Relaxed structures from a DFT study of interstitial Na in BN (F-43m)

They can include metastable forms and reference structures, such as a clean host or a free molecule. Learned potentials proposed many of the starting structures, and made any amorphous part.

A periodic cell (B64N64Na, charge +1), relaxed in r2SCAN:
129
Lattice="-7.2194 0 7.2194 0 7.2194 7.2194 -7.2194 7.2194 0" pbc="T T T"
B -0.002 0.003 0.003
B -1.803 1.804 0.003
B -3.6 3.602 0.033
B -5.425 5.426 0.032
B -1.804 0.003 1.804
B -3.606 1.807 1.806
B -0.002 1.805 1.804
B -5.415 3.611 1.811
B -1.806 3.607 1.806
B -7.219 5.42 1.806
B -3.61 5.417 1.811
B -5.418 7.22 1.806
N -2.708 2.709 2.705
N -4.512 4.514 2.706
N -6.317 6.319 2.705
N -8.122 8.123 2.705
B -3.601 0.034 3.601
B -5.415 1.813 3.61
B -1.806 1.807 3.606
B -7.214 3.611 3.61
B -3.61 3.611 3.61
B -0.032 3.602 3.601
B -8.993 5.425 3.601
B -5.415 5.416 3.61
B -1.811 5.417 3.61
B -7.219 7.22 3.606
B -3.609 7.215 3.61
B -5.424 8.994 3.601
N -4.512 2.709 4.51
N -6.317 4.514 4.51
N -2.708 4.514 4.51
N -8.113 6.326 4.51
N -4.512 6.318 4.51
N -9.919 8.133 4.51
N -6.324 8.115 4.51
N -8.131 9.921 4.51
B -5.425 0.034 5.425
B -7.219 1.807 5.419
B -3.61 1.812 5.415
B -8.992 3.601 5.425
B -5.415 3.611 5.415
B -1.811 3.611 5.415
B -7.214 5.416 5.415
B -3.61 5.416 5.415
B -0.032 5.426 5.424
B -9.001 7.244 5.409
B -5.415 7.215 5.415
B -1.806 7.22 5.419
B -7.242 9.003 5.409
B -3.6 8.994 5.425
B -10.706 5.537 5.54
B -5.537 10.709 5.54
N -6.317 2.708 6.316
N -8.112 4.513 6.323
N -4.512 4.514 6.315
N -6.316 6.318 6.315
N -2.708 6.319 6.316
N -11.732 8.133 6.323
N -8.122 8.124 6.316
N -4.512 8.114 6.323
N -9.927 9.929 6.315
N -8.131 11.734 6.323
N -9.88 6.364 6.361
N -6.363 9.883 6.361
B -5.418 1.807 7.22
B -7.219 3.607 7.22
B -3.61 3.611 7.214
B -9.001 5.41 7.243
B -5.415 5.417 7.214
B -1.806 5.42 7.219
B -10.835 7.244 7.243
B -7.217 7.218 7.216
B -3.606 7.22 7.22
B -9.027 9.029 7.216
B -5.408 9.003 7.243
B -7.243 10.837 7.243
N -8.122 2.707 8.121
N -9.919 4.513 8.129
N -6.325 4.513 8.111
N -11.732 6.326 8.129
N -8.122 6.32 8.12
N -4.512 6.326 8.111
N -13.538 8.123 8.121
N -9.926 8.124 8.12
N -6.318 8.124 8.12
N -2.706 8.123 8.121
N -11.732 9.921 8.111
N -8.122 9.928 8.12
N -4.512 9.921 8.129
N -9.919 11.733 8.111
N -6.325 11.733 8.129
N -8.122 13.539 8.121
B -5.424 3.602 8.993
B -7.243 5.41 9.001
B -3.601 5.425 8.993
B -9.027 7.218 9.027
B -5.409 7.245 9.001
B -10.835 9.003 9.001
B -7.217 9.029 9.027
B -9.002 10.836 9.002
N -11.732 11.733 9.826
N -8.131 4.514 9.917
N -9.927 6.318 9.925
N -6.364 6.365 9.878
N -11.732 8.114 9.917
N -8.122 8.123 9.924
N -4.513 8.133 9.917
N -13.536 9.929 9.926
N -9.88 9.882 9.879
N -6.317 9.929 9.925
N -8.113 11.733 9.918
N -9.928 13.537 9.926
B -5.54 5.542 10.705
B -10.704 10.703 10.708
B -7.243 7.245 10.836
B -9.001 9.002 10.836
N -8.132 6.327 11.73
N -9.919 8.114 11.731
N -6.325 8.133 11.73
N -11.729 9.829 11.73
N -8.113 9.92 11.731
N -13.636 11.735 11.73
Na -11.732 11.734 11.728
N -9.828 11.731 11.731
N -11.734 13.638 11.73
N -8.122 8.123 13.537
N -9.927 9.928 13.535
N -13.537 13.538 13.535
N -11.732 11.733 13.633

A periodic cell (B64N64Na, charge -1), relaxed in r2SCAN with forces of up to 0.22 eV/Å left:
129
Lattice="-7.2194 0 7.2194 0 7.2194 7.2194 -7.2194 7.2194 0" pbc="T T T"
B -1.794 1.782 0.013
B -5.404 5.412 0.018
B -3.579 3.57 0.067
B -1.798 3.604 1.839
B -7.22 5.414 1.805
B -3.596 5.404 1.82
B -9.03 7.213 1.817
B -7.216 9.021 1.809
N -2.705 2.7 2.717
N -4.519 4.512 2.711
N -6.317 6.317 2.706
N -8.121 8.117 2.711
B -1.817 1.802 3.611
B -3.612 3.608 3.608
B -9.007 5.414 3.621
B -5.416 5.411 3.608
B -7.224 7.216 3.615
B -5.416 9.019 3.609
N -4.52 2.715 4.503
N -6.312 4.513 4.504
N -2.71 4.516 4.509
N -8.121 6.318 4.516
N -4.513 6.319 4.51
N -9.939 8.141 4.493
N -6.319 8.122 4.511
N -8.128 9.928 4.508
B -3.62 1.807 5.404
B -8.959 3.572 5.447
B -5.417 3.608 5.412
B -1.811 3.613 5.411
B -7.205 5.405 5.428
B -3.612 5.417 5.414
B -0.01 5.426 5.415
B -9.048 7.235 5.408
B -5.419 7.219 5.419
B -7.241 9.012 5.412
B -3.592 9.004 5.433
B -5.476 10.746 5.497
B -10.31 5.049 5.934
N -6.307 2.7 6.318
N -8.023 4.46 6.311
N -4.514 4.516 6.313
N -6.316 6.321 6.313
N -2.708 6.319 6.315
N -9.927 6.431 6.312
N -11.749 8.141 6.303
N -8.133 8.133 6.305
N -4.513 8.118 6.318
N -9.934 9.934 6.308
N -6.346 9.905 6.333
N -8.13 11.738 6.315
B -9.197 5.171 7.048
B -5.413 1.802 7.209
B -7.188 3.604 7.227
B -3.613 3.612 7.214
B -5.421 5.421 7.218
B -1.806 5.418 7.22
B -14.428 7.213 7.216
B -10.835 7.232 7.196
B -7.252 7.207 7.223
B -3.608 7.221 7.224
B -9.036 9.025 7.208
B -5.417 9.013 7.234
B -7.235 10.84 7.228
N -8.109 2.697 8.133
N -6.313 4.517 8.12
N -11.725 6.316 8.12
N -8.112 6.347 8.129
N -4.517 6.33 8.112
N -13.531 8.117 8.122
N -9.937 8.132 8.108
N -6.33 8.141 8.1
N -2.703 8.112 8.129
N -11.733 9.928 8.114
N -8.13 9.936 8.111
N -4.52 9.898 8.139
N -9.927 11.737 8.113
N -6.325 11.735 8.126
N -8.121 13.535 8.121
N -9.931 4.457 8.219
B -5.416 3.622 9.015
B -7.269 5.443 8.976
B -3.611 5.426 9.015
B -12.628 7.214 9.02
B -9.02 7.206 8.991
B -5.431 7.266 8.986
B -10.831 9.011 9.002
B -7.23 9.035 9.015
B -3.617 9.03 9.02
B -9.016 10.839 9.009
B -5.417 10.827 9.024
N -6.403 6.38 9.84
N -8.121 4.517 9.929
N -9.928 6.321 9.925
N -11.731 8.122 9.923
N -8.142 8.141 9.912
N -4.524 8.176 9.87
N -13.53 9.931 9.931
N -9.908 9.903 9.896
N -6.328 9.941 9.914
N -11.736 11.747 9.875
N -8.117 11.734 9.917
N -9.939 13.534 9.934
B -5.55 5.624 10.698
B -7.229 3.621 10.827
B -9.026 5.42 10.823
B -10.825 7.218 10.825
B -7.26 7.266 10.815
B -3.663 7.273 10.806
B -9.011 9.012 10.828
B -5.433 9.044 10.812
B -10.745 10.746 10.768
B -7.22 10.827 10.828
N -11.927 13.81 11.536
N -8.131 6.329 11.726
N -9.925 8.117 11.729
N -6.373 8.177 11.72
N -11.723 9.912 11.739
N -8.104 9.899 11.723
N -13.587 11.748 11.726
N -9.779 11.654 11.734
Na -11.618 12.053 11.844
B -9.021 7.221 12.636
B -5.438 7.272 12.582
B -7.225 9.03 12.628
N -8.114 8.111 13.54
N -13.528 13.534 13.523
N -9.906 9.87 13.557
N -11.727 11.653 13.682

A periodic cell (B140N140Na, charge +1), relaxed in r2SCAN:
281
Lattice="0 -10.829 -7.2194 10.829 7.2194 0 7.2194 0 10.829" pbc="T T T"
N 0.9 -9.924 -6.315
N 2.706 -8.122 -6.318
N 9.925 -4.51 -6.315
B 3.608 -9.017 -5.407
B 1.801 -7.227 -5.421
B 5.418 -7.226 -5.417
B 7.227 -5.416 -5.417
B 9.026 -3.608 -5.415
B 10.825 -1.805 -5.414
N 4.565 -4.565 -4.563
N 2.705 -9.922 -4.508
N 0.899 -8.124 -4.513
N 4.513 -8.121 -4.51
N 2.707 -6.33 -4.524
N 6.329 -6.328 -4.513
N 8.125 -4.513 -4.513
N 6.332 -2.708 -4.524
N 9.925 -2.707 -4.512
B 3.739 -3.739 -3.736
B 1.801 -9.024 -3.607
B 3.611 -7.227 -3.61
B 7.227 -7.225 -3.608
B 1.793 -5.451 -3.621
B 5.448 -5.447 -3.606
B 9.026 -5.414 -3.606
B 7.23 -3.614 -3.612
B 10.827 -3.609 -3.607
B 9.024 -1.807 -3.611
B 10.82 -0.01 -3.612
N 2.705 -8.121 -2.706
N 6.319 -8.123 -2.706
N 4.523 -6.33 -2.706
N 8.126 -6.32 -2.705
N 2.707 -4.616 -2.707
N 6.331 -4.525 -2.706
N 9.927 -4.512 -2.705
Na 2.708 -2.707 -2.708
N 4.617 -2.708 -2.706
N 8.122 -2.709 -2.707
N 11.729 -2.707 -2.706
N 6.331 -0.891 -2.707
N 9.922 -0.908 -2.707
N 8.122 0.902 -2.708
N 11.718 0.888 -2.706
B 3.606 -9.024 -1.803
B 5.42 -7.226 -1.8
B 3.62 -5.451 -1.791
B 7.229 -5.423 -1.801
B 10.83 -5.414 -1.804
B 5.452 -3.622 -1.792
B 9.026 -3.612 -1.803
B 12.632 -3.61 -1.804
B 7.228 -1.805 -1.801
B 10.827 -1.809 -1.803
B 5.448 0.032 -1.808
B 9.018 -0.008 -1.805
B 12.629 -0.01 -1.8
B 7.226 1.812 -1.807
B 10.796 1.772 -1.807
B 1.678 -3.736 -1.676
B 3.738 -1.678 -1.676
N 4.509 -8.121 -0.9
N 8.121 -8.119 -0.904
N 2.705 -6.33 -0.889
N 6.319 -6.319 -0.9
N 9.928 -6.317 -0.902
N 4.514 -4.514 -0.9
N 8.125 -4.515 -0.9
N 11.731 -4.512 -0.903
N 6.331 -2.708 -0.889
N 9.926 -2.709 -0.901
N 13.534 -2.707 -0.902
N 0.901 -0.9 -0.901
N 4.564 -0.851 -0.85
N 8.122 -0.905 -0.899
N 11.728 -0.906 -0.899
N 6.329 0.913 -0.901
N 9.915 0.89 -0.899
N 8.123 2.709 -0.901
N 11.679 2.656 -0.851
N 9.914 4.513 -0.892
N 2.707 -2.707 -0.799
B 5.406 -9.016 0.002
B 3.61 -7.227 0.009
B 7.219 -7.218 0.002
B 5.417 -5.419 0.005
B 9.027 -5.417 0.001
B 12.634 -5.414 -0.002
B 3.62 -3.622 0.037
B 7.229 -3.615 0.009
B 10.829 -3.612 0
B 14.435 -3.608 -0.001
B 1.792 -1.792 0.037
B 5.447 -1.809 0.033
B 9.026 -1.809 0.003
B 12.633 -1.808 0.002
B 3.606 0.033 0.032
B 7.226 0.002 0.004
B 10.826 -0.01 0.005
B 5.419 1.812 0.002
B 9.018 1.803 0.004
B 12.636 1.773 0.034
B 7.22 3.612 -0.001
B 10.797 3.614 0.033
B 9.018 5.419 0.005
N 6.313 -8.117 0.904
N 4.512 -6.319 0.906
N 8.122 -6.318 0.903
N 11.733 -6.318 0.901
N 2.706 -4.524 0.917
N 6.319 -4.515 0.905
N 9.928 -4.514 0.903
N 13.537 -4.512 0.9
N 4.523 -2.707 0.916
N 8.126 -2.71 0.907
N 11.732 -2.709 0.903
N 15.337 -2.704 0.902
N 2.706 -0.889 0.916
N 6.328 -0.901 0.915
N 9.926 -0.907 0.905
N 13.536 -0.906 0.906
N 4.514 0.915 0.913
N 8.123 0.902 0.905
N 11.729 0.89 0.915
N 6.32 2.708 0.902
N 9.916 2.706 0.914
N 8.121 4.513 0.904
N 11.719 4.513 0.917
B 7.212 -9.014 1.807
B 5.414 -7.218 1.808
B 9.023 -7.22 1.803
B 7.22 -5.418 1.805
B 10.831 -5.417 1.801
B 5.42 -3.614 1.813
B 9.027 -3.614 1.805
B 12.636 -3.611 1.802
B 16.236 -3.601 1.805
B 3.61 -1.801 1.813
B 7.227 -1.807 1.812
B 10.831 -1.808 1.805
B 14.439 -1.804 1.805
B 1.8 0.009 1.814
B 5.416 0.004 1.812
B 9.027 0 1.806
B 12.636 -0.008 1.812
B 7.22 1.806 1.806
B 10.827 1.803 1.812
B 14.441 1.797 1.815
B 9.019 3.612 1.812
B 12.63 3.607 1.815
B 10.821 5.419 1.815
N 6.315 -9.923 2.707
N 8.12 -8.119 2.708
N 6.316 -6.317 2.708
N 9.927 -6.322 2.702
N 4.512 -4.514 2.71
N 8.121 -4.515 2.705
N 11.735 -4.515 2.703
N 15.342 -4.51 2.704
N 6.316 -2.709 2.707
N 9.928 -2.71 2.708
N 13.54 -2.708 2.704
N 4.509 -0.899 2.707
N 8.124 -0.901 2.708
N 11.733 -0.905 2.708
N 15.341 -0.902 2.708
N 6.317 0.905 2.708
N 9.928 0.904 2.707
N 13.537 0.899 2.712
N 8.122 2.708 2.708
N 11.73 2.706 2.71
N 9.924 4.514 2.712
N 13.535 4.513 2.707
N 11.729 6.319 2.711
B 9.02 -9.016 3.615
B 7.217 -7.219 3.609
B 10.829 -7.225 3.601
B 5.414 -5.417 3.61
B 9.022 -5.423 3.6
B 12.639 -5.418 3.6
B 7.213 -3.614 3.602
B 10.834 -3.615 3.6
B 14.447 -3.608 3.602
B 18.044 -3.605 3.612
B 5.406 -1.805 3.604
B 9.024 -1.803 3.602
B 12.643 -1.805 3.602
B 16.244 -1.802 3.609
B 3.605 0.003 3.612
B 7.217 0.004 3.603
B 10.833 0.005 3.603
B 14.441 -0.001 3.611
B 5.414 1.806 3.612
B 9.026 1.812 3.604
B 12.636 1.805 3.611
B 10.829 3.613 3.611
B 14.436 3.609 3.609
B 12.632 5.416 3.611
N 8.12 -6.319 4.51
N 11.735 -6.329 4.499
N 6.315 -4.514 4.51
N 9.928 -4.526 4.498
N 13.549 -4.514 4.5
N 4.507 -2.707 4.507
N 8.11 -2.707 4.499
N 11.744 -2.71 4.499
N 15.346 -2.706 4.509
N 6.304 -0.899 4.5
N 9.927 -0.892 4.5
N 13.54 -0.903 4.511
N 17.146 -0.902 4.511
N 4.508 0.905 4.511
N 8.12 0.914 4.501
N 11.734 0.904 4.511
N 15.342 0.902 4.512
N 9.928 2.712 4.509
N 13.536 2.708 4.511
N 11.732 4.514 4.512
N 13.534 6.318 4.511
B 7.216 -5.418 5.411
B 10.827 -5.448 5.381
B 5.404 -3.612 5.406
B 9.013 -3.622 5.378
B 12.668 -3.608 5.382
B 7.186 -1.807 5.381
B 10.842 -1.795 5.379
B 14.449 -1.803 5.407
B 5.405 0.005 5.411
B 9.028 0.033 5.382
B 12.639 0.002 5.411
B 16.244 -0.001 5.412
B 7.217 1.812 5.413
B 10.833 1.815 5.407
B 14.439 1.805 5.411
B 9.028 3.611 5.415
B 12.635 3.612 5.413
B 14.435 5.416 5.412
N 9.927 -2.708 6.213
N 8.12 -4.514 6.316
N 6.303 -2.706 6.303
N 8.07 -0.85 6.265
N 11.734 -0.901 6.316
N 15.344 -0.902 6.315
N 6.305 0.915 6.315
N 9.927 0.917 6.304
N 13.539 0.904 6.314
N 17.144 0.9 6.316
N 11.734 2.711 6.315
N 15.339 2.706 6.314
N 13.536 4.514 6.315
N 15.337 6.32 6.314
B 8.896 -1.676 7.092
B 7.183 -3.621 7.207
B 12.671 -1.795 7.208
B 7.187 0.034 7.221
B 10.841 0.037 7.207
B 14.447 0.005 7.215
B 9.022 1.815 7.215
B 12.643 1.814 7.214
B 16.236 1.799 7.215
B 10.831 3.611 7.217
B 14.439 3.612 7.215
B 16.234 5.419 7.214
N 8.018 -2.707 8.121
N 6.304 -0.889 8.119
N 9.927 -0.798 8.121
N 8.11 0.918 8.121
N 11.745 0.916 8.121
N 9.927 2.707 8.12
N 13.541 2.711 8.119
N 17.133 2.696 8.122
N 15.342 4.513 8.119
B 7.184 -1.792 9.035
B 9.012 0.037 9.035
B 10.832 1.813 9.024
B 12.637 3.612 9.02
B 16.236 3.609 9.026
B 14.439 5.416 9.021
N 9.927 0.916 9.938
N 11.735 2.707 9.924
N 13.539 4.511 9.922

A periodic cell (B140N140Na, charge -1), relaxed in r2SCAN with forces of up to 0.13 eV/Å left:
281
Lattice="0 -10.829 -7.2194 10.829 7.2194 0 7.2194 0 10.829" pbc="T T T"
N 0.902 -9.924 -6.325
N 2.703 -8.116 -6.322
N 9.929 -4.508 -6.326
B 3.613 -9.024 -5.426
B 1.802 -7.22 -5.42
B 5.416 -7.224 -5.426
B 7.226 -5.416 -5.423
B 9.03 -3.61 -5.421
B 10.83 -1.806 -5.421
N 2.704 -9.922 -4.52
N 0.9 -8.12 -4.515
N 4.507 -8.114 -4.519
N 2.706 -6.315 -4.516
N 6.324 -6.326 -4.525
N 4.539 -4.545 -4.54
N 8.131 -4.515 -4.522
N 6.331 -2.714 -4.518
N 9.93 -2.708 -4.517
B 3.697 -3.696 -3.668
B 1.803 -9.024 -3.616
B 3.609 -7.22 -3.615
B 7.224 -7.219 -3.62
B 1.801 -5.417 -3.612
B 5.443 -5.442 -3.612
B 9.031 -5.414 -3.616
B 7.235 -3.624 -3.611
B 10.833 -3.61 -3.616
B 5.436 -1.81 -3.597
B 9.026 -1.81 -3.611
B 10.824 -0.003 -3.611
N 2.701 -8.117 -2.711
N 6.31 -8.109 -2.716
N 4.516 -6.324 -2.712
N 8.135 -6.323 -2.717
N 6.36 -4.566 -2.717
N 2.715 -4.529 -2.698
N 9.933 -4.512 -2.713
N 4.665 -2.796 -2.699
N 8.134 -2.714 -2.713
N 11.73 -2.706 -2.711
N 6.319 -0.906 -2.697
N 9.925 -0.904 -2.707
N 8.118 0.901 -2.705
N 11.726 0.902 -2.707
Na 2.82 -2.371 -2.594
B 3.602 -9.018 -1.812
B 5.416 -7.216 -1.806
B 3.627 -5.436 -1.785
B 7.244 -5.435 -1.807
B 10.831 -5.413 -1.809
B 5.496 -3.667 -1.776
B 9.031 -3.617 -1.805
B 12.632 -3.608 -1.81
B 7.237 -1.819 -1.786
B 10.826 -1.807 -1.805
B 5.399 0.017 -1.806
B 9.014 -0.006 -1.798
B 12.628 -0.002 -1.804
B 7.213 1.804 -1.801
B 10.808 1.789 -1.805
B 1.747 -3.696 -1.719
B 4.131 -2.174 -1.284
N 4.498 -8.112 -0.906
N 8.11 -8.1 -0.918
N 2.7 -6.326 -0.895
N 6.324 -6.324 -0.9
N 9.932 -6.316 -0.908
N 4.533 -4.572 -0.878
N 8.146 -4.532 -0.899
N 11.732 -4.509 -0.906
N 6.416 -2.771 -0.903
N 9.929 -2.71 -0.903
N 13.531 -2.702 -0.906
N 0.907 -0.899 -0.921
N 8.126 -0.905 -0.895
N 11.727 -0.903 -0.902
N 4.519 -0.795 -0.897
N 6.319 0.912 -0.905
N 9.92 0.897 -0.902
N 8.121 2.713 -0.906
N 11.703 2.675 -0.877
N 9.918 4.517 -0.902
N 2.715 -2.795 -0.75
B 5.241 -2.069 -0.174
B 5.394 -9.003 -0.006
B 3.604 -7.22 0.008
B 7.214 -7.212 -0.003
B 5.424 -5.435 0.015
B 9.033 -5.421 0
B 12.632 -5.411 -0.004
B 7.259 -3.621 0.016
B 10.829 -3.609 -0.001
B 14.433 -3.602 -0.005
B 1.815 -1.806 0.017
B 9.021 -1.807 0.006
B 12.629 -1.804 0
B 3.607 0.019 -0.02
B 7.202 -0.016 0.026
B 10.821 -0.007 0.004
B 5.411 1.802 -0.009
B 9.019 1.806 0.002
B 12.631 1.777 0.03
B 7.217 3.611 -0.006
B 10.815 3.617 0.014
B 9.023 5.42 -0.005
B 3.636 -3.668 0.082
N 6.291 -8.099 0.902
N 4.506 -6.327 0.919
N 8.121 -6.317 0.903
N 11.731 -6.312 0.898
N 2.696 -4.566 0.946
N 6.328 -4.523 0.917
N 9.932 -4.512 0.904
N 13.534 -4.507 0.899
N 8.138 -2.71 0.917
N 11.731 -2.706 0.903
N 15.331 -2.697 0.899
N 2.713 -0.902 0.899
N 9.926 -0.903 0.906
N 13.53 -0.904 0.906
N 4.509 0.915 0.897
N 8.132 0.917 0.901
N 11.723 0.889 0.911
N 6.317 2.712 0.893
N 9.924 2.713 0.903
N 8.122 4.517 0.894
N 11.724 4.511 0.911
N 4.509 -2.769 0.999
N 6.372 -0.865 0.957
B 7.188 -8.991 1.796
B 5.403 -7.214 1.813
B 9.018 -7.215 1.801
B 7.22 -5.416 1.81
B 10.829 -5.413 1.802
B 5.426 -3.62 1.843
B 9.027 -3.606 1.811
B 12.632 -3.608 1.803
B 16.236 -3.598 1.8
B 3.622 -1.814 1.816
B 7.213 -1.779 1.799
B 10.827 -1.804 1.808
B 14.434 -1.802 1.808
B 1.811 0.001 1.794
B 5.436 -0.012 1.78
B 9.021 0.007 1.806
B 12.629 -0.008 1.815
B 7.217 1.808 1.797
B 10.826 1.806 1.808
B 14.435 1.782 1.834
B 9.023 3.617 1.799
B 12.632 3.598 1.816
B 10.829 5.419 1.8
N 6.308 -9.918 2.704
N 8.108 -8.107 2.706
N 6.313 -6.317 2.716
N 9.925 -6.315 2.704
N 4.513 -4.532 2.733
N 8.124 -4.512 2.711
N 11.733 -4.511 2.705
N 15.339 -4.506 2.702
N 6.323 -2.707 2.719
N 9.931 -2.705 2.713
N 13.536 -2.707 2.706
N 4.507 -0.898 2.701
N 8.134 -0.893 2.72
N 11.73 -0.905 2.712
N 15.335 -0.905 2.715
N 6.311 0.923 2.707
N 9.928 0.912 2.705
N 13.532 0.885 2.725
N 8.122 2.719 2.694
N 11.727 2.705 2.712
N 9.928 4.521 2.697
N 13.528 4.509 2.714
N 11.733 6.32 2.7
B 9.018 -9.017 3.596
B 7.216 -7.214 3.612
B 10.827 -7.223 3.599
B 5.411 -5.421 3.623
B 9.023 -5.414 3.606
B 12.635 -5.415 3.602
B 7.218 -3.604 3.608
B 10.831 -3.608 3.608
B 14.441 -3.608 3.605
B 5.402 -1.8 3.591
B 9.023 -1.792 3.609
B 12.635 -1.806 3.612
B 16.242 -1.805 3.612
B 3.608 0.004 3.596
B 7.209 0.016 3.59
B 10.828 0.009 3.608
B 14.434 -0.008 3.624
B 5.411 1.813 3.598
B 9.02 1.824 3.591
B 12.632 1.8 3.616
B 10.828 3.621 3.599
B 14.435 3.604 3.614
B 12.632 5.416 3.605
N 8.12 -6.312 4.515
N 11.731 -6.321 4.501
N 6.315 -4.511 4.519
N 9.927 -4.514 4.507
N 13.542 -4.513 4.504
N 4.504 -2.705 4.509
N 8.112 -2.698 4.506
N 11.738 -2.707 4.507
N 15.343 -2.708 4.51
N 6.286 -0.889 4.483
N 9.924 -0.884 4.506
N 13.533 -0.908 4.521
N 17.144 -0.902 4.514
N 4.5 0.914 4.503
N 8.106 0.936 4.483
N 11.73 0.907 4.51
N 15.339 0.894 4.524
N 9.927 2.731 4.486
N 13.533 2.705 4.516
N 11.731 4.519 4.507
N 13.534 6.322 4.506
B 7.218 -5.409 5.417
B 10.828 -5.43 5.394
B 5.404 -3.607 5.411
B 9.019 -3.599 5.402
B 12.652 -3.607 5.401
B 7.171 -1.786 5.367
B 10.832 -1.792 5.405
B 14.442 -1.809 5.417
B 5.395 0.015 5.397
B 12.624 -0.003 5.426
B 16.241 -0.004 5.421
B 9.009 0.059 5.364
B 7.206 1.828 5.399
B 10.822 1.837 5.385
B 14.432 1.799 5.42
B 9.028 3.617 5.402
B 12.632 3.615 5.411
B 14.434 5.419 5.408
N 8.018 -0.828 6.214
N 9.913 0.978 6.243
N 8.122 -4.503 6.32
N 6.3 -2.696 6.303
N 9.918 -2.69 6.261
N 11.718 -0.903 6.327
N 15.34 -0.906 6.322
N 6.282 0.934 6.298
N 13.531 0.9 6.321
N 17.144 0.904 6.32
N 11.732 2.721 6.304
N 15.335 2.707 6.317
N 13.535 4.518 6.314
N 15.332 6.327 6.309
B 8.879 -1.59 7.076
B 7.202 -3.598 7.213
B 14.433 -0.004 7.229
B 7.167 0.06 7.201
B 10.775 0.066 7.186
B 9.003 1.835 7.195
B 12.623 1.811 7.215
B 16.235 1.803 7.221
B 10.829 3.613 7.212
B 14.434 3.612 7.217
B 16.233 5.426 7.211
N 9.711 -0.611 7.907
N 8.063 -2.687 8.111
N 6.3 -0.882 8.111
N 11.719 0.927 8.1
N 8.045 0.979 8.105
N 9.917 2.72 8.11
N 13.535 2.712 8.117
N 17.137 2.707 8.121
N 15.337 4.519 8.117
B 7.205 -1.789 9.022
B 8.989 0.067 8.967
B 10.819 1.811 9.011
B 12.631 3.61 9.018
B 16.238 3.614 9.023
B 14.436 5.419 9.02
N 9.904 0.929 9.911
N 11.727 2.713 9.917
N 13.536 4.515 9.92
B 7.226 0.002 10.815
